Relaxed structures: MgNiO2

In MgNiO2, one Ni atom in 8 was replaced by Mn, Fe or Cu. All runs used one cell of 32 atoms, in which the atoms and the lattice relaxed.

MgNiO2 (Pmmm), spin-polarized, relaxed in r2SCAN+rVV10:
{"group": "Pmmm", "cell": {"a": 2.946, "b": 2.949, "c": 4.16}, "sites": [["Mg", "1a", 0, 0, 0], ["Ni", "1h", 0.5, 0.5, 0.5], ["O", "1c", 0, 0, 0.5], ["O", "1f", 0.5, 0.5, 0]]}

MgNiO2 (Pmmm), spin-polarized, relaxed in revPBE0:
{"group": "Pmmm", "cell": {"a": 2.976, "b": 2.978, "c": 4.202}, "sites": [["Mg", "1a", 0, 0, 0], ["Ni", "1h", 0.5, 0.5, 0.5], ["O", "1c", 0, 0, 0.5], ["O", "1f", 0.5, 0.5, 0]]}

Mn substituting for Ni in MgNiO2 (Pmmm), 1 in 8, spin-polarized, relaxed in r2SCAN:
{"group": "Fmmm", "cell": {"a": 5.934, "b": 11.865, "c": 16.753}, "sites": [["Mg", "32p", 0.2483, 0.1258, 0.3741], ["Mn", "4a", 0, 0, 0], ["Ni", "4b", 0, 0, 0.5], ["Ni", "8c", 0, 0.25, 0.25], ["Ni", "8h", 0, 0.2499, 0], ["Ni", "8i", 0, 0, 0.2499], ["O", "8i", 0, 0, 0.1264], ["O", "8i", 0, 0, 0.3751], ["O", "16k", 0.25, 0.1253, 0.25], ["O", "16m", 0, 0.2495, 0.1256], ["O", "16o", 0.2453, 0.1267, 0.5]]}

Mn substituting for Ni in MgNiO2 (Pmmm), 1 in 8, spin-polarized, relaxed in PBEsol:
{"group": "Fmmm", "cell": {"a": 5.903, "b": 11.803, "c": 16.66}, "sites": [["Mg", "32p", 0.2478, 0.1259, 0.3741], ["Mn", "4a", 0, 0, 0], ["Ni", "4b", 0, 0, 0.5], ["Ni", "8c", 0, 0.25, 0.25], ["Ni", "8h", 0, 0.2497, 0.5], ["Ni", "8i", 0, 0, 0.2496], ["O", "8i", 0, 0, 0.1236], ["O", "8i", 0, 0, 0.3752], ["O", "16k", 0.25, 0.1249, 0.25], ["O", "16m", 0, 0.2494, 0.1254], ["O", "16o", 0.2489, 0.1251, 0.5]]}

Mn substituting for Ni in MgNiO2 (Pmmm), 1 in 8, spin-polarized, relaxed in r2SCAN+rVV10:
{"group": "Fmmm", "cell": {"a": 5.919, "b": 11.833, "c": 16.711}, "sites": [["Mg", "32p", 0.2484, 0.1258, 0.3742], ["Mn", "4a", 0, 0, 0], ["Ni", "4b", 0, 0, 0.5], ["Ni", "8c", 0, 0.25, 0.25], ["Ni", "8h", 0, 0.2499, 0], ["Ni", "8i", 0, 0, 0.25], ["O", "8i", 0, 0, 0.1264], ["O", "8i", 0, 0, 0.3751], ["O", "16k", 0.25, 0.1253, 0.25], ["O", "16m", 0, 0.2494, 0.1255], ["O", "16o", 0.2453, 0.1267, 0.5]]}

Mn substituting for Ni in MgNiO2 (Pmmm), 1 in 8, spin-polarized, relaxed in revPBE0:
{"group": "Fmmm", "cell": {"a": 5.979, "b": 11.956, "c": 16.886}, "sites": [["Mg", "32p", 0.2486, 0.1258, 0.3741], ["Mn", "4a", 0, 0, 0], ["Ni", "4b", 0, 0, 0.5], ["Ni", "8c", 0, 0.25, 0.25], ["Ni", "8h", 0, 0.25, 0.5], ["Ni", "8i", 0, 0, 0.25], ["O", "8i", 0, 0, 0.1274], ["O", "8i", 0, 0, 0.375], ["O", "16k", 0.25, 0.1254, 0.25], ["O", "16m", 0, 0.2494, 0.1256], ["O", "16o", 0.2444, 0.1273, 0.5]]}

Mn substituting for Ni in MgNiO2 (Pmmm), 1 in 8, spin-polarized, relaxed in HSE06:
{"group": "Fmmm", "cell": {"a": 5.943, "b": 11.882, "c": 16.783}, "sites": [["Mg", "32p", 0.2486, 0.1258, 0.3741], ["Mn", "4a", 0, 0, 0], ["Ni", "4b", 0, 0, 0.5], ["Ni", "8c", 0, 0.25, 0.25], ["Ni", "8h", 0, 0.2499, 0], ["Ni", "8i", 0, 0, 0.2501], ["O", "8i", 0, 0, 0.1274], ["O", "8i", 0, 0, 0.375], ["O", "16k", 0.25, 0.1253, 0.25], ["O", "16m", 0, 0.2494, 0.1256], ["O", "16o", 0.2443, 0.1273, 0.5]]}

Fe substituting for Ni in MgNiO2 (Pmmm), 1 in 8, spin-polarized, relaxed in r2SCAN:
{"group": "Fmmm", "cell": {"a": 5.914, "b": 11.845, "c": 16.754}, "sites": [["Fe", "4a", 0, 0, 0], ["Mg", "32p", 0.2495, 0.1252, 0.3743], ["Ni", "4b", 0, 0, 0.5], ["Ni", "8c", 0, 0.25, 0.25], ["Ni", "8h", 0, 0.2494, 0.5], ["Ni", "8i", 0, 0, 0.2503], ["O", "8i", 0, 0, 0.1272], ["O", "8i", 0, 0, 0.3754], ["O", "16k", 0.25, 0.1254, 0.25], ["O", "16m", 0, 0.2499, 0.1252], ["O", "16o", 0.249, 0.1261, 0.5]]}

Fe substituting for Ni in MgNiO2 (Pmmm), 1 in 8, spin-polarized, relaxed in PBEsol:
{"group": "Fmmm", "cell": {"a": 5.889, "b": 11.789, "c": 16.658}, "sites": [["Fe", "4a", 0, 0, 0], ["Mg", "32p", 0.2485, 0.1255, 0.3741], ["Ni", "4b", 0, 0, 0.5], ["Ni", "8c", 0, 0.25, 0.25], ["Ni", "8h", 0, 0.2493, 0.5], ["Ni", "8i", 0, 0, 0.2498], ["O", "8i", 0, 0, 0.1246], ["O", "8i", 0, 0, 0.375], ["O", "16k", 0.25, 0.1252, 0.25], ["O", "16m", 0, 0.2497, 0.1251], ["O", "16o", 0.2486, 0.1252, 0]]}

Fe substituting for Ni in MgNiO2 (Pmmm), 1 in 8, spin-polarized, relaxed in r2SCAN+rVV10:
{"group": "Fmmm", "cell": {"a": 5.899, "b": 11.815, "c": 16.709}, "sites": [["Fe", "4a", 0, 0, 0], ["Mg", "32p", 0.2495, 0.1252, 0.3744], ["Ni", "4b", 0, 0, 0.5], ["Ni", "8c", 0, 0.25, 0.25], ["Ni", "8h", 0, 0.2495, 0.5], ["Ni", "8i", 0, 0, 0.2503], ["O", "8i", 0, 0, 0.1271], ["O", "8i", 0, 0, 0.3754], ["O", "16k", 0.25, 0.1254, 0.25], ["O", "16m", 0, 0.2499, 0.1252], ["O", "16o", 0.2488, 0.1262, 0.5]]}

Fe substituting for Ni in MgNiO2 (Pmmm), 1 in 8, spin-polarized, relaxed in revPBE0:
{"group": "Fmmm", "cell": {"a": 5.959, "b": 11.935, "c": 16.888}, "sites": [["Fe", "4a", 0, 0, 0], ["Mg", "32p", 0.2497, 0.1252, 0.3743], ["Ni", "4b", 0, 0, 0.5], ["Ni", "8c", 0, 0.25, 0.25], ["Ni", "8h", 0, 0.2492, 0.5], ["Ni", "8i", 0, 0, 0.2503], ["O", "8i", 0, 0, 0.1278], ["O", "8i", 0, 0, 0.3754], ["O", "16k", 0.25, 0.1254, 0.25], ["O", "16m", 0, 0.25, 0.1251], ["O", "16o", 0.2488, 0.1263, 0.5]]}

Fe substituting for Ni in MgNiO2 (Pmmm), 1 in 8, spin-polarized, relaxed in HSE06:
{"group": "Fmmm", "cell": {"a": 5.923, "b": 11.863, "c": 16.781}, "sites": [["Fe", "4a", 0, 0, 0], ["Mg", "32p", 0.2496, 0.1252, 0.3743], ["Ni", "4b", 0, 0, 0.5], ["Ni", "8c", 0, 0.25, 0.25], ["Ni", "8h", 0, 0.2493, 0.5], ["Ni", "8i", 0, 0, 0.2503], ["O", "8i", 0, 0, 0.1276], ["O", "8i", 0, 0, 0.3754], ["O", "16k", 0.25, 0.1254, 0.25], ["O", "16m", 0, 0.2499, 0.1252], ["O", "16o", 0.2484, 0.1264, 0.5]]}

Cu substituting for Ni in MgNiO2 (Pmmm), 1 in 8, spin-polarized, relaxed in r2SCAN:
{"group": "Fmmm", "cell": {"a": 5.937, "b": 11.863, "c": 16.594}, "sites": [["Cu", "4a", 0, 0, 0], ["Mg", "32p", 0.2487, 0.1255, 0.3756], ["Ni", "4b", 0, 0, 0.5], ["Ni", "8c", 0, 0.25, 0.25], ["Ni", "8h", 0, 0.2484, 0], ["Ni", "8i", 0, 0, 0.2496], ["O", "8i", 0, 0, 0.1221], ["O", "8i", 0, 0, 0.3744], ["O", "16k", 0.25, 0.1239, 0.25], ["O", "16m", 0, 0.2492, 0.1259], ["O", "16o", 0.2426, 0.128, 0.5]]}

Cu substituting for Ni in MgNiO2 (Pmmm), 1 in 8, spin-polarized, relaxed in PBEsol:
{"group": "Fmmm", "cell": {"a": 5.898, "b": 11.789, "c": 16.567}, "sites": [["Cu", "4a", 0, 0, 0], ["Mg", "32p", 0.2492, 0.1254, 0.3751], ["Ni", "4b", 0, 0, 0.5], ["Ni", "8c", 0, 0.25, 0.25], ["Ni", "8h", 0, 0.2475, 0], ["Ni", "8i", 0, 0, 0.2497], ["O", "8i", 0, 0, 0.1245], ["O", "8i", 0, 0, 0.3745], ["O", "16k", 0.25, 0.1241, 0.25], ["O", "16m", 0, 0.2493, 0.1262], ["O", "16o", 0.2407, 0.1298, 0.5]]}

Cu substituting for Ni in MgNiO2 (Pmmm), 1 in 8, spin-polarized, relaxed in r2SCAN+rVV10:
{"group": "Fmmm", "cell": {"a": 5.921, "b": 11.83, "c": 16.551}, "sites": [["Cu", "4a", 0, 0, 0], ["Mg", "32p", 0.2487, 0.1255, 0.3756], ["Ni", "4b", 0, 0, 0.5], ["Ni", "8c", 0, 0.25, 0.25], ["Ni", "8h", 0, 0.2481, 0], ["Ni", "8i", 0, 0, 0.2495], ["O", "8i", 0, 0, 0.1219], ["O", "8i", 0, 0, 0.3743], ["O", "16k", 0.25, 0.1239, 0.25], ["O", "16m", 0, 0.2492, 0.1259], ["O", "16o", 0.2423, 0.1281, 0.5]]}

Cu substituting for Ni in MgNiO2 (Pmmm), 1 in 8, spin-polarized, relaxed in revPBE0:
{"group": "Fmmm", "cell": {"a": 5.981, "b": 11.957, "c": 16.706}, "sites": [["Cu", "4b", 0, 0, 0.5], ["Mg", "32p", 0.2486, 0.1256, 0.1244], ["Ni", "4a", 0, 0, 0], ["Ni", "8c", 0, 0.25, 0.25], ["Ni", "8h", 0, 0.2487, 0.5], ["Ni", "8i", 0, 0, 0.2503], ["O", "8i", 0, 0, 0.1255], ["O", "8i", 0, 0, 0.3794], ["O", "16k", 0.25, 0.1238, 0.25], ["O", "16m", 0, 0.2492, 0.3739], ["O", "16o", 0.2433, 0.1277, 0]]}

Cu substituting for Ni in MgNiO2 (Pmmm), 1 in 8, spin-polarized, relaxed in HSE06:
{"group": "Fmmm", "cell": {"a": 5.945, "b": 11.883, "c": 16.609}, "sites": [["Cu", "4a", 0, 0, 0], ["Mg", "32p", 0.2485, 0.1256, 0.3756], ["Ni", "4b", 0, 0, 0.5], ["Ni", "8c", 0, 0.25, 0.25], ["Ni", "8h", 0, 0.2485, 0], ["Ni", "8i", 0, 0, 0.2496], ["O", "8i", 0, 0, 0.1208], ["O", "8i", 0, 0, 0.3745], ["O", "16k", 0.25, 0.1238, 0.25], ["O", "16m", 0, 0.2491, 0.126], ["O", "16o", 0.2432, 0.1277, 0.5]]}
